Relaxed structures: AuHgPbP2

A uniaxial stress strained AuHgPbP2 along [001]. Positive strain is tensile. Indices refer to the conventional cell of the ordered crystal (Cm). The atoms and the rest of the lattice relaxed, so that the only stress is the imposed one.

AuHgPbP2 (Cm), -1.2% uniaxial strain along [001], relaxed in PBEsol (GPAW):
{"group": "Cm", "cell": {"a": 11.317, "b": 3.24, "c": 12.401, "beta": 106.26}, "sites": [["Au", "2a", 0.0564, 0, 0.4937], ["Au", "2a", 0.2573, 0.5, 0.2485], ["Hg", "2a", 0.2953, 0, 0.791], ["Hg", "2a", 0.4217, 0.5, 0.0173], ["P", "2a", 0.1079, 0, 0.9479], ["P", "2a", 0.2145, 0.5, 0.0511], ["P", "2a", 0.2751, 0, 0.537], ["P", "2a", 0.3369, 0.5, 0.4448], ["Pb", "2a", 0.0092, 0.5, 0.2699], ["Pb", "2a", 0.0258, 0.5, 0.6989]]}

AuHgPbP2 (Cm), -2.4% uniaxial strain along [001], relaxed in PBEsol (GPAW):
{"group": "Cm", "cell": {"a": 11.402, "b": 3.234, "c": 12.25, "beta": 105.19}, "sites": [["Au", "2a", 0.0387, 0, 0.4915], ["Au", "2a", 0.2508, 0.5, 0.2532], ["Hg", "2a", 0.3309, 0, 0.7733], ["Hg", "2a", 0.4086, 0.5, 0.0018], ["P", "2a", 0.1064, 0, 0.952], ["P", "2a", 0.2117, 0.5, 0.0547], ["P", "2a", 0.2545, 0, 0.5402], ["P", "2a", 0.3233, 0.5, 0.4519], ["Pb", "2a", 0.0001, 0.5, 0.268], ["Pb", "2a", 0.0749, 0.5, 0.7133]]}

AuHgPbP2 (Cm), -3.6% uniaxial strain along [001], relaxed in PBEsol (GPAW):
{"group": "Cm", "cell": {"a": 11.442, "b": 3.24, "c": 12.1, "beta": 104.72}, "sites": [["Au", "2a", 0.0372, 0, 0.4917], ["Au", "2a", 0.2506, 0.5, 0.2537], ["Hg", "2a", 0.3324, 0, 0.773], ["Hg", "2a", 0.4087, 0.5, 0], ["P", "2a", 0.1072, 0, 0.9515], ["P", "2a", 0.2122, 0.5, 0.0537], ["P", "2a", 0.252, 0, 0.5414], ["P", "2a", 0.3229, 0.5, 0.4535], ["Pb", "2a", 0.0772, 0.5, 0.7151], ["Pb", "2a", 0.4996, 0, 0.2664]]}

AuHgPbP2 (Cm), -3.6% uniaxial strain along [001], other dimensions held, relaxed in PBEsol (GPAW):
{"group": "Cm", "cell": {"a": 11.253, "b": 3.235, "c": 12.1, "beta": 106.03}, "sites": [["Au", "2a", 0.0402, 0, 0.4919], ["Au", "2a", 0.2486, 0.5, 0.2524], ["Hg", "2a", 0.331, 0, 0.777], ["Hg", "2a", 0.4101, 0.5, 0.003], ["P", "2a", 0.1052, 0, 0.9476], ["P", "2a", 0.2116, 0.5, 0.0525], ["P", "2a", 0.2578, 0, 0.5435], ["P", "2a", 0.3234, 0.5, 0.4531], ["Pb", "2a", 0.075, 0.5, 0.713], ["Pb", "2a", 0.4972, 0, 0.2661]]}
